Relaxed structures: Mo2S2SeTe

The amount of Fe in a sheet of Mo2S2SeTe was varied, by putting it in place of one Mo atom (next to 3 S, 2 Se and 1 Te) in cells of 36, 24 and 12 atoms. In each cell the atoms and the in-plane lattice relaxed.

A sheet of Mo2S2SeTe, relaxed in PBEsol (GPAW):
6
Lattice="5.6254 0 0 0 3.2564 0 0 0 16.4539" pbc="T T F"
S 0.926 0 6.539
S 3.75 1.628 6.508
Mo 4.663 0 8.029
Mo 1.887 1.628 8.02
Se 3.742 1.628 9.712
Te 0.931 0 9.936

A sheet of Mo2S2SeTe, relaxed in SCAN (GPAW):
6
Lattice="5.6835 0 0 0 3.2867 0 0 0 16.4539" pbc="T T F"
S 0.935 0 6.546
S 3.79 1.643 6.514
Mo 4.711 0 8.033
Mo 1.907 1.643 8.026
Se 3.781 1.643 9.703
Te 0.94 0 9.922

Fe substituting for Mo (next to 3 S, 2 Se and 1 Te) in a sheet of Mo2S2SeTe, 8.33% Fe, spin-polarized, relaxed in PBEsol (GPAW):
36
Lattice="5.606 9.7887 0 -11.2121 0 0 0 0 16.4539" pbc="T T F"
S -10.281 0 6.543
S -1.866 1.628 6.494
S -4.667 3.289 6.519
S 0.929 3.262 6.538
S -7.462 4.911 6.503
S -1.856 4.877 6.503
S -4.677 6.527 6.538
S 0.939 6.5 6.519
S 3.74 8.16 6.494
S -7.426 1.585 6.576
S -1.82 8.204 6.576
S -4.845 0 6.675
Fe -6.71 0 8.022
Mo -0.972 0 8.026
Mo -9.326 1.645 8.011
Mo -3.714 1.676 8.006
Mo -0.956 3.248 8.038
Mo -6.529 3.315 8.024
Mo -3.712 4.904 8.022
Mo 1.895 4.885 8.022
Mo -6.562 6.541 8.038
Mo -0.923 6.474 8.024
Mo -3.72 8.144 8.011
Mo 1.892 8.113 8.006
Se -7.447 1.611 9.66
Se -1.891 1.615 9.724
Se -7.471 4.902 9.726
Se -1.865 4.887 9.726
Se -1.841 8.178 9.66
Se 3.715 8.174 9.724
Te -4.83 0 9.816
Te -10.277 0 9.925
Te -4.662 3.272 9.939
Te 0.948 3.255 9.949
Te -4.658 6.534 9.949
Te 0.944 6.517 9.939

Fe substituting for Mo (next to 3 S, 2 Se and 1 Te) in a sheet of Mo2S2SeTe, 12.5% Fe, spin-polarized, relaxed in PBEsol (GPAW):
24
Lattice="-5.5903 6.5353 0 -5.5903 -6.5353 0 0 0 16.4539" pbc="T T F"
S -4.655 -3.287 6.514
S -1.866 -1.619 6.481
S -10.247 0 6.543
S -1.866 1.619 6.481
S -4.655 3.287 6.514
S -7.389 -1.593 6.582
S -7.389 1.593 6.582
S -4.817 0 6.678
Mo -6.513 -3.339 8.03
Mo -3.699 -1.684 8.011
Mo -9.292 -1.644 8.009
Fe -6.677 0 8.024
Mo -0.973 0 8.03
Mo -9.292 1.644 8.009
Mo -3.699 1.684 8.011
Mo -6.513 3.339 8.03
Se -7.414 -1.616 9.659
Se -1.886 -1.61 9.739
Se -7.414 1.616 9.659
Se -1.886 1.61 9.739
Te -4.803 0 9.822
Te -4.639 -3.283 9.95
Te -10.235 0 9.927
Te -4.639 3.283 9.95

Fe substituting for Mo (next to 3 S, 2 Se and 1 Te) in a sheet of Mo2S2SeTe, 25% Fe, spin-polarized, relaxed in PBEsol (GPAW):
12
Lattice="5.5872 3.2683 0 -5.5872 3.2683 0 0 0 16.4539" pbc="T T F"
S -4.656 3.268 6.488
S -1.811 1.703 6.576
S 0.814 3.268 6.638
S -1.811 4.834 6.576
Mo 1.882 1.613 7.987
Fe -1.009 3.268 8.049
Mo 4.652 3.268 7.995
Mo 1.882 4.923 7.987
Se -1.858 1.643 9.691
Se -1.858 4.893 9.691
Te -4.653 3.268 9.917
Te 0.899 3.268 9.892

Fe substituting for Mo (next to 3 S, 2 Se and 1 Te) in a sheet of Mo2S2SeTe, 25% Fe, spin-polarized, relaxed in PBE (VASP):
12
Lattice="5.687 3.3245 0 -5.687 3.3245 0 0 0 16.4539" pbc="T T F"
S -4.74 3.325 6.49
S -1.852 1.724 6.571
S 0.841 3.325 6.636
S -1.852 4.925 6.571
Mo 1.917 1.646 7.984
Fe -1.023 3.325 8.049
Mo 4.729 3.325 7.99
Mo 1.917 5.003 7.984
Se -1.892 1.669 9.693
Se -1.892 4.98 9.693
Te -4.738 3.325 9.921
Te 0.924 3.325 9.907
